VTa3Si4 (Pmmm)

This crystal was modelled from HfTi3Si4 (Pmm2; itself made from TiSi by substitution) by replacing Hf by Nb, then replacing Ti by Ta, then replacing Nb by V.

We optimised the atoms and lattice with plane-wave r2SCAN in our DFT code, keeping the symmetry. We then ran LDA (our DFT code) on the result. For comparison we relaxed it with PBEsol (VASP) and the machine-learned potential PET-OMat-S.

Computing times, on virtual CPUs of a shared Intel Xeon (Granite Rapids) server
Method | k-points | One run
r2SCAN (our DFT code) | 10×10×4 | 4.3 min on 1 CPU
PBEsol (VASP) | 10×10×4 | not given
LDA (our DFT code) | 10×10×4 | 29 s on 1 CPU
PET-OMat-S | n/a | under 1 s on 1 CPU
One run is the wall time to compute the 8-atom cell from scratch, at fixed geometry with those k-points, plus any analysis of its bands, orbitals and charges, which differs between methods.

A machine-learned potential finds that this structure, once disturbed, distorts and gains at least 185 meV per atom. The density of states is a broadened average over interpolated bands, and can be 20% or more from the value at the Fermi level itself.

Orthorhombic, Pmmm (No. 47), with a = 3.512 Å, b = 3.689 Å, c = 9.260 Å
Si 2r (0, 1/2, 0.210), 1f (1/2, 1/2, 0), 1h (1/2, 1/2, 1/2)
Ta 2s (1/2, 0, 0.251), 1c (0, 0, 1/2)
V 1a (0, 0, 0)

Formation energy (eV/atom): r2SCAN gives −0.242, PBEsol gives −0.308, PET-OMat-S gives −0.222
Volume per atom (Å³): r2SCAN gives 15.00, PBEsol gives 14.80, PET-OMat-S gives 15.32
Bulk modulus (GPa): PET-OMat-S gives 168
Density of states at E_F (states/eV per atom): r2SCAN gives 0.39, PBEsol gives 0.48, LDA gives 0.47

It has no band gap in r2SCAN, and the states at the Fermi level are mainly Ta d and V d.

At 0 K, PET-OMat-S finds it unstable, with imaginary vibration at the zone centre (down to 84i cm⁻¹).